Relaxed structures: InGa2AlP4

One point defect at a time was put into InGa2AlP4: P vacancy (next to 3 Al and 1 Ga); Al interstitial. The perfect cell has 32 atoms. Its lattice was held, and the atoms relaxed.

InGa2AlP4 (R3m), relaxed in PBEsol (VASP):
{"group": "R3m", "cell": {"a": 3.924, "c": 38.603}, "sites": [["Al", "3a", 0, 0, 0.2527], ["Ga", "3a", 0, 0, 0.0001], ["Ga", "3a", 0, 0, 0.7474], ["In", "3a", 0, 0, 0.4993], ["P", "3a", 0, 0, 0.1918], ["P", "3a", 0, 0, 0.4336], ["P", "3a", 0, 0, 0.6864], ["P", "3a", 0, 0, 0.9389]]}

A neutral P vacancy (next to 3 Al and 1 Ga) in InGa2AlP4 (R3m), 32-atom cell, relaxed in PBEsol (VASP):
{"group": "R3m", "cell": {"a": 7.848, "c": 38.603}, "sites": [["Al", "3a", 0, 0, 0.7473], ["Al", "9b", 0.1671, 0.3342, 0.0788], ["Ga", "3a", 0, 0, 0.0102], ["Ga", "3a", 0, 0, 0.2527], ["Ga", "9b", 0.1682, 0.3363, 0.5869], ["Ga", "9b", 0.1683, 0.3367, 0.3322], ["In", "3a", 0, 0, 0.5001], ["In", "9b", 0.1671, 0.3342, 0.8338], ["P", "3a", 0, 0, 0.3136], ["P", "3a", 0, 0, 0.5675], ["P", "3a", 0, 0, 0.8081], ["P", "9b", 0.0026, 0.5013, 0.8064], ["P", "9b", 0.1667, 0.3334, 0.8996], ["P", "9b", 0.1675, 0.335, 0.3935], ["P", "9b", 0.1708, 0.3417, 0.6485]]}

A neutral Al interstitial in InGa2AlP4 (R3m), 32-atom cell, relaxed in PBEsol (VASP):
33
Lattice="-3.9242 6.797 0 -7.8485 0 0 0 4.5313 12.8676" pbc="T T T"
Ga -11.653 6.728 0.227
P -5.812 3.356 2.327
P -1.885 3.356 2.332
P -7.773 6.751 2.332
P -3.859 6.76 2.513
Al -5.785 1.105 3.093
Al -1.925 1.111 3.101
Al -7.771 4.487 3.081
Al -3.85 4.457 3.093
P -7.759 4.48 5.428
P -3.846 4.517 5.428
P -9.759 7.869 5.428
P -5.82 7.892 5.435
In -3.875 2.237 6.324
In -9.715 5.609 6.431
In -5.812 5.631 6.427
In -11.707 9.015 6.427
P -7.909 9.098 8.838
P -1.902 5.63 8.973
P -5.812 5.672 8.956
P -3.894 8.994 8.956
Ga -7.767 6.947 9.639
Ga -5.976 10.05 9.639
Ga -3.851 6.755 9.715
Al -9.788 10.182 9.73
Ga -7.931 4.579 10.592
P -3.838 6.747 12.07
P -7.77 6.765 12.099
P -9.716 10.141 12.13
P -5.819 10.143 12.099
Ga -9.742 7.871 12.84
Ga -5.785 7.871 12.83
Ga -7.763 11.298 12.84
